Relaxed structures: Li8SnO6

The amount of Pb in Li8SnO6 was varied, by putting it in place of one Li atom (3-fold site) in cells of 30 and 15 atoms. In each cell the atoms and the lattice relaxed.

Pb substituting for Li (3-fold site) in Li8SnO6 (R-3), 6.25% Pb, spin-polarized, relaxed in PBEsol (Quantum ESPRESSO):
{"group": "R3", "cell": {"a": 5.6, "c": 32.31}, "sites": [["Li", "3a", 0, 0, 0.168], ["Li", "3a", 0, 0, 0.6883], ["Li", "3a", 0, 0, 0.8331], ["Li", "9b", 0.0077, 0.7128, 0.4001], ["Li", "9b", 0.0149, 0.3066, 0.5998], ["Li", "9b", 0.0341, 0.698, 0.8886], ["Li", "9b", 0.0437, 0.3402, 0.7773], ["O", "9b", 0.0034, 0.6973, 0.4607], ["O", "9b", 0.0215, 0.6869, 0.949], ["O", "9b", 0.0238, 0.3568, 0.2029], ["O", "9b", 0.0522, 0.3401, 0.715], ["Pb", "3a", 0, 0, 0.3237], ["Sn", "3a", 0, 0, 0.0076], ["Sn", "3a", 0, 0, 0.499]]}

Pb substituting for Li (3-fold site) in Li8SnO6 (R-3), 12.5% Pb, spin-polarized, relaxed in PBEsol (Quantum ESPRESSO):
{"group": "R3", "cell": {"a": 5.769, "c": 16.695}, "sites": [["Li", "3a", 0, 0, 0.364], ["Li", "9b", 0.0396, 0.3437, 0.4573], ["Li", "9b", 0.0401, 0.6686, 0.8747], ["O", "9b", 0.0084, 0.6257, 0.7535], ["O", "9b", 0.0253, 0.342, 0.5727], ["Pb", "3a", 0, 0, 0.6531], ["Sn", "3a", 0, 0, 0.0082]]}
